Computed properties of Ti6Al3C2N (P6322)

This crystal was modelled from Ti2AlN (P63/mmc) by replacing 66.7% of the N by C in an ordered pattern.

How was it computed?
The geometry is from r2SCAN (VASP, 520 eV cutoff) under symmetry constraints. Values from the machine-learned potential PET-OMat-S and rMS-RPBEl (VASP) follow a separate relaxation.

Computing times, on virtual CPUs of a shared Intel Xeon server
Method | k-points | One run
r2SCAN (VASP) | 7×7×2 | not given
r2SCAN (GPAW) | 7×7×2 | 17 min on 8 CPUs
r2SCAN+rVV10 (VASP) | 7×7×2 | not given
rMS-RPBEl (VASP) | 7×7×2 | not given
PET-OMat-S | n/a | under 1 s on 1 CPU
PBEsol+DMFT (w2dynamics) | 8×8×2 | not given
One run is the wall time to compute the 24-atom cell from scratch, at fixed geometry with those k-points, plus any analysis of its bands, orbitals and charges, which differs between methods. DMFT's k-points and times are for primitive cells, which can have fewer atoms, and one run covers its bands and all the iterations of its loop.

The formation energy's elemental references include diamond-cubic C. rMS-RPBEl is a regularised meta-GGA “made simple”, meant for molecules on metals. The density of states is a broadened average over interpolated bands, and can be 20% or more from the value at the Fermi level itself.

Where are the atoms?
data_Ti6Al3C2N
_symmetry_space_group_name_H-M 'P6322'
_symmetry_Int_Tables_number 182
_cell_length_a 5.265
_cell_length_b 5.265
_cell_length_c 13.605
_cell_angle_alpha 90
_cell_angle_beta 90
_cell_angle_gamma 120
loop_
_atom_site_label
_atom_site_fract_x
_atom_site_fract_y
_atom_site_fract_z
C1 0.6667 0.3333 0.25
N1 0.3333 0.6667 0.25
C2 0 0 0.25
Al1 0 0.3329 0
Ti1 0.0024 0.3357 0.3343

What does the calculation predict?
Property | Method and value
Formation energy (eV/atom) | r2SCAN gives −0.999, PET-OMat-S gives −0.901, rMS-RPBEl gives −0.889
Volume per atom (Å³) | r2SCAN gives 13.61, PET-OMat-S gives 13.74, rMS-RPBEl gives 13.77
Bulk modulus (GPa) | PET-OMat-S gives 136
Density of states within 0.4 eV of E_F (states/eV per atom) | r2SCAN gives 0.39, rMS-RPBEl gives 0.40

It has no band gap in r2SCAN, and the states at the Fermi level are mainly Ti d. Dynamical mean-field theory (PBEsol+DMFT in w2dynamics; U = 4.6 eV and J = 0.57 eV on Ti d; a static U of 6 eV on N p) describes the paramagnet at 600 K. Such results depend on U and J, and some true Mott insulators stay metals. The paramagnet is a Fermi liquid. It has a mass enhancement of 1.1 and no large unscreened d moment.

What is known of its stability?
At 0 K, PET-OMat-S finds no imaginary vibration at the zone centre. Its r2SCAN energy of mixing from Ti2AlN and Ti2AlC in the P63/mmc structure is −12 meV/atom.